Relaxed structures: Ca4Al6O13

The amount of S in Ca4Al6O13 was varied, by putting it in place of one O atom (3-fold site) in cells of 46 and 23 atoms. In each cell the atoms and the lattice relaxed.

Ca4Al6O13 (I-43m), relaxed in PBEsol (our DFT code):
{"group": "I-43m", "cell": {"a": 8.784}, "sites": [["Al", "12d", 0, 0.25, 0.5], ["Ca", "8c", 0.153, 0.153, 0.153], ["O", "2a", 0, 0, 0], ["O", "24g", 0.0924, 0.361, 0.639]]}

Ca4Al6O13 (I-43m), relaxed in PBEsol+D3(BJ) (VASP):
{"group": "I-43m", "cell": {"a": 8.735}, "sites": [["Al", "12d", 0, 0.25, 0.5], ["Ca", "8c", 0.1521, 0.1521, 0.1521], ["O", "2a", 0, 0, 0], ["O", "24g", 0.0938, 0.3613, 0.6387]]}

Ca4Al6O13 (I-43m), relaxed in r2SCAN (GPAW):
{"group": "I-43m", "cell": {"a": 8.824}, "sites": [["Al", "12d", 0, 0.25, 0.5], ["Ca", "8c", 0.1537, 0.1537, 0.1537], ["O", "2a", 0, 0, 0], ["O", "24g", 0.0901, 0.3603, 0.6397]]}

Ca4Al6O13 (I-43m), relaxed in optB88-vdW (CP2K):
{"group": "I-43m", "cell": {"a": 8.845}, "sites": [["Al", "12d", 0, 0.25, 0.5], ["Ca", "8c", 0.1536, 0.1536, 0.1536], ["O", "2a", 0, 0, 0], ["O", "24g", 0.0901, 0.3596, 0.6404]]}

S substituting for O (3-fold site) in Ca4Al6O13 (I-43m), 3.85% S, relaxed in PBEsol (our DFT code):
46
Lattice="0.0457 0.1137 -8.7948 0.0457 -8.7948 0.1137 -8.922 0.0456 0.0456" pbc="T T T"
O -8.663 -8.609 -8.609
O -5.788 -5.479 -8.004
O -3.135 -3.029 -7.975
O -1.092 -5.039 -7.689
O -5.18 -1.122 -7.517
O -7.61 -3.413 -7.419
Ca -7.412 -1.177 -7.354
Ca -0.699 -7.202 -7.202
S -3.355 -7.013 -7.013
Al 0.045 -4.299 -6.575
Al -4.476 -0.02 -6.364
O -8.182 -5.68 -5.68
Ca -5.791 -5.744 -5.744
Ca -3.079 -3.103 -5.724
O -5.788 -8.004 -5.479
O -0.827 -3.188 -5.536
O -3.301 -0.897 -5.399
O -7.737 -1.144 -5.122
O -1.092 -7.689 -5.039
O -4.495 -4.376 -4.376
Al 0.045 -6.575 -4.299
Al 0.002 -2.191 -4.341
Al -2.187 -0.037 -4.327
Al -6.763 0.062 -4.296
O -1.193 -1.224 -3.481
O -7.61 -7.419 -3.413
O -0.827 -5.536 -3.188
Ca -3.079 -5.724 -3.103
O -8.035 -3.148 -3.148
O -5.737 -0.737 -3.109
O -3.135 -7.975 -3.029
Ca -5.798 -3.001 -3.001
Al 0.002 -4.341 -2.191
Al -4.437 0.028 -2.188
Ca -1.373 -1.252 -1.252
Ca -7.412 -7.354 -1.177
O -1.193 -3.481 -1.224
O -3.651 -1.212 -1.212
O -5.18 -7.517 -1.122
O -7.737 -5.122 -1.144
O -3.301 -5.399 -0.897
O -5.737 -3.109 -0.737
Al -4.476 -6.364 -0.02
Al -2.187 -4.327 -0.037
Al -4.437 -2.188 0.028
Al -6.763 -4.296 0.062

S substituting for O (3-fold site) in Ca4Al6O13 (I-43m), 3.85% S, relaxed in PBEsol+D3(BJ) (VASP):
46
Lattice="0.0558 0.1153 -8.7341 0.0558 -8.7341 0.1153 -8.8745 0.0559 0.0559" pbc="T T T"
O -8.591 -8.542 -8.542
O -5.759 -5.449 -7.93
O -3.101 -3.006 -7.902
O -1.052 -5.016 -7.658
O -5.136 -1.082 -7.482
O -7.547 -3.363 -7.346
Ca -7.351 -1.14 -7.301
Ca -0.663 -7.158 -7.158
S -3.305 -6.911 -6.911
Al 0.058 -4.266 -6.53
Al -4.442 0.01 -6.318
Ca -5.764 -5.683 -5.683
Ca -3.068 -3.083 -5.669
O -8.12 -5.629 -5.629
O -0.836 -3.173 -5.497
O -5.759 -7.93 -5.449
O -3.289 -0.892 -5.354
O -7.7 -1.123 -5.091
O -1.052 -7.658 -5.016
Al 0.058 -6.53 -4.266
O -4.475 -4.335 -4.335
Al 0.005 -2.179 -4.313
Al -2.168 -0.037 -4.294
Al -6.728 0.075 -4.261
O -7.547 -7.346 -3.363
O -1.18 -1.218 -3.443
O -0.836 -5.497 -3.173
Ca -3.068 -5.669 -3.083
O -7.973 -3.128 -3.128
O -5.701 -0.731 -3.088
O -3.101 -7.902 -3.006
Ca -5.754 -2.977 -2.977
Al 0.005 -4.313 -2.179
Al -4.403 0.029 -2.17
O -1.18 -3.443 -1.218
O -3.609 -1.214 -1.214
Ca -1.351 -1.232 -1.232
O -5.136 -7.482 -1.082
Ca -7.351 -7.301 -1.14
O -7.7 -5.091 -1.123
O -3.289 -5.354 -0.892
O -5.701 -3.088 -0.731
Al -4.442 -6.318 0.01
Al -2.168 -4.294 -0.037
Al -4.403 -2.17 0.029
Al -6.728 -4.261 0.075

S substituting for O (3-fold site) in Ca4Al6O13 (I-43m), 3.85% S, relaxed in r2SCAN (GPAW):
46
Lattice="0.0452 0.114 -8.8358 0.0452 -8.8358 0.114 -8.9607 0.0451 0.0451" pbc="T T T"
O -8.701 -8.654 -8.654
O -5.815 -5.513 -8.059
O -3.136 -3.027 -8.032
O -1.106 -5.042 -7.72
O -5.184 -1.141 -7.541
O -7.635 -3.457 -7.444
Ca -7.439 -1.195 -7.387
Ca -0.709 -7.234 -7.234
S -3.383 -7.075 -7.075
Al 0.041 -4.321 -6.605
Al -4.496 -0.026 -6.392
Ca -5.833 -5.771 -5.771
Ca -3.088 -3.109 -5.755
O -8.241 -5.708 -5.708
O -0.813 -3.196 -5.566
O -5.815 -8.059 -5.513
O -3.318 -0.883 -5.416
O -7.767 -1.152 -5.13
O -1.106 -7.72 -5.042
O -4.517 -4.394 -4.394
Al 0.006 -2.202 -4.361
Al 0.041 -6.605 -4.321
Al -2.195 -0.039 -4.34
Al -6.792 0.066 -4.322
O -7.635 -7.444 -3.457
O -1.2 -1.238 -3.513
O -0.813 -5.566 -3.196
O -8.082 -3.161 -3.161
Ca -3.088 -5.755 -3.109
O -5.771 -0.713 -3.12
O -3.136 -8.032 -3.027
Ca -5.822 -3.002 -3.002
Al 0.006 -4.361 -2.202
Al -4.459 0.03 -2.2
Ca -1.394 -1.261 -1.261
Ca -7.439 -7.387 -1.195
O -7.767 -5.13 -1.152
O -1.2 -3.513 -1.238
O -3.699 -1.231 -1.231
O -5.184 -7.541 -1.141
O -3.318 -5.416 -0.883
O -5.771 -3.12 -0.713
Al -4.496 -6.392 -0.026
Al -2.195 -4.34 -0.039
Al -4.459 -2.2 0.03
Al -6.792 -4.322 0.066

S substituting for O (3-fold site) in Ca4Al6O13 (I-43m), 3.85% S, relaxed in HSE06 (our DFT code):
46
Lattice="0.0402 0.112 -8.8171 0.0402 -8.8171 0.112 -8.9355 0.04 0.04" pbc="T T T"
O -8.688 -8.638 -8.638
O -5.796 -5.494 -8.05
O -3.142 -3.029 -8.022
O -1.117 -5.028 -7.694
O -5.18 -1.152 -7.52
O -7.628 -3.458 -7.444
Ca -7.43 -1.204 -7.372
Ca -0.724 -7.218 -7.218
S -3.389 -7.078 -7.078
Al 0.037 -4.313 -6.592
Al -4.489 -0.041 -6.379
Ca -5.805 -5.771 -5.771
O -8.222 -5.699 -5.699
Ca -3.075 -3.103 -5.749
O -0.805 -3.187 -5.555
O -5.796 -8.05 -5.494
O -3.303 -0.883 -5.414
O -7.743 -1.156 -5.117
O -1.117 -7.694 -5.028
O -4.5 -4.39 -4.39
Al 0.003 -2.195 -4.35
Al 0.037 -6.592 -4.313
Al -2.194 -0.038 -4.336
Al -6.772 0.058 -4.313
O -7.628 -7.444 -3.458
O -1.201 -1.231 -3.513
O -0.805 -5.555 -3.187
O -8.072 -3.153 -3.153
Ca -3.075 -5.749 -3.103
O -5.753 -0.718 -3.115
O -3.142 -8.022 -3.029
Ca -5.816 -3.002 -3.002
Al 0.003 -4.35 -2.195
Al -4.451 0.03 -2.195
Ca -1.394 -1.264 -1.264
O -5.18 -7.52 -1.152
Ca -7.43 -7.372 -1.204
O -7.743 -5.117 -1.156
O -1.201 -3.513 -1.231
O -3.693 -1.216 -1.216
O -3.303 -5.414 -0.883
O -5.753 -3.115 -0.718
Al -4.489 -6.379 -0.041
Al -2.194 -4.336 -0.038
Al -4.451 -2.195 0.03
Al -6.772 -4.313 0.058

S substituting for O (3-fold site) in Ca4Al6O13 (I-43m), 3.85% S, relaxed in optB88-vdW (CP2K):
46
Lattice="0.046 0.111 -8.8577 0.046 -8.8577 0.111 -8.9771 0.046 0.046" pbc="T T T"
O -8.727 -8.678 -8.678
O -5.829 -5.543 -8.074
O -3.147 -3.043 -8.055
O -1.111 -5.052 -7.732
O -5.189 -1.132 -7.572
O -7.634 -3.471 -7.449
Ca -7.451 -1.197 -7.409
Ca -0.711 -7.255 -7.255
S -3.384 -7.071 -7.071
Al 0.044 -4.331 -6.619
Al -4.498 -0.017 -6.417
Ca -5.848 -5.778 -5.778
Ca -3.09 -3.12 -5.771
O -8.252 -5.73 -5.73
O -0.813 -3.205 -5.579
O -5.829 -8.074 -5.543
O -3.314 -0.885 -5.448
O -1.111 -7.732 -5.052
O -7.785 -1.147 -5.148
O -4.521 -4.399 -4.399
Al 0.008 -2.207 -4.371
Al -2.2 -0.041 -4.355
Al 0.044 -6.619 -4.331
Al -6.803 0.072 -4.34
O -7.634 -7.449 -3.471
O -1.213 -1.25 -3.524
O -0.813 -5.579 -3.205
O -8.093 -3.167 -3.167
Ca -3.09 -5.771 -3.12
O -5.787 -0.714 -3.133
O -3.147 -8.055 -3.043
Ca -5.823 -3.009 -3.009
Al 0.008 -4.371 -2.207
Al -4.47 0.026 -2.208
O -3.709 -1.252 -1.252
Ca -1.4 -1.264 -1.264
Ca -7.451 -7.409 -1.197
O -1.213 -3.524 -1.25
O -5.189 -7.572 -1.132
O -7.785 -5.148 -1.147
O -3.314 -5.448 -0.885
O -5.787 -3.133 -0.714
Al -4.498 -6.417 -0.017
Al -2.2 -4.355 -0.041
Al -4.47 -2.208 0.026
Al -6.803 -4.34 0.072

S substituting for O (3-fold site) in Ca4Al6O13 (I-43m), 7.69% S, relaxed in PBEsol (our DFT code):
23
Lattice="4.6106 -4.3416 -4.3416 -4.5553 4.5018 -4.447 4.5001 4.2868 4.2868" pbc="T T T"
O 3.23 0.883 -5.661
O 1.11 -0.934 -5.344
Al 2.232 0.097 -4.444
Al -0.012 2.234 -4.429
O 1.299 1.363 -3.638
O 3.305 -0.698 -3.297
Ca -3.096 3.095 -3.196
O -0.847 3.217 -3.241
O 5.854 0.809 -3.139
Ca 3.828 -2.893 -2.893
Al 4.543 0.018 -2.268
Al -0.097 4.314 -2.105
O 5.225 -1.408 -1.408
Ca 7.679 -1.375 -1.375
Ca 1.46 1.251 -1.407
O 3.708 1.206 -1.285
O 1.054 3.444 -1.094
O 3.25 5.492 -0.858
Al 4.458 2.342 -0.188
Al 2.177 4.345 -0.063
O 0.118 -0.042 -0.042
O 3.175 3.128 0.722
S 5.678 1.397 1.397
